Computed properties of TiVGe2 (Imm2)

The starting structure is that of TiSi (Pmm2), with half of the Ti replaced by V and Si replaced by Ge in one ordered arrangement.

How was it computed?
The geometry is from PBEsol (420 eV cutoff) under symmetry constraints. Values from the machine-learned potential PET-MAD-S 1.6 follow a separate relaxation.

Computing times, on virtual CPUs of a shared Intel Xeon (Granite Rapids) server
Method | k-points | One run
PBEsol | 14×14×14 | 1.8 min on 2 CPUs
PET-MAD-S 1.6 | n/a | under 1 s on 1 CPU
One run is the wall time to compute the 4-atom cell from scratch, at fixed geometry with those k-points, plus any analysis of its bands, orbitals and charges, which differs between methods.

The density of states is a broadened average over interpolated bands, and can be 20% or more from the value at the Fermi level itself. The Fermi velocity is from interpolated bands, which at times puts it 10 to 20% too low.

Where are the atoms?
Orthorhombic, Imm2 (No. 44), with a = 3.173 Å, b = 7.943 Å, c = 4.718 Å
Ti 2b (0, 1/2, 0.001)
V 2a (0, 0, 0.982)
Ge 4d (0, 0.258, 0.610)

What does the calculation predict?
Property | Method and value
Formation energy (eV/atom) | PBEsol gives −0.359, PET-MAD-S 1.6 gives −0.269
Volume per atom (Å³) | PBEsol gives 14.86, PET-MAD-S 1.6 gives 15.27
Bulk modulus (GPa) | PBEsol gives 143, PET-MAD-S 1.6 gives 125
Density of states at E_F (states/eV per atom) | PBEsol gives 0.69
Shear modulus (GPa) | PBEsol gives 37, PET-MAD-S 1.6 gives 55
Debye temperature from elasticity (K) | PBEsol gives 318, PET-MAD-S 1.6 gives 387
Highest phonon at Γ (cm⁻¹) | PBEsol gives 339, PET-MAD-S 1.6 gives 329
Mean Fermi velocity (10⁵ m/s) | PBEsol gives 3.6

It has no band gap in PBEsol, and the states at the Fermi level are mainly V d and Ti d. r2SCAN in a DFT program has no result, as it relaxes the parent to another structure.

What is known of its stability?
At 0 K, PBEsol finds no imaginary vibration at the zone centre.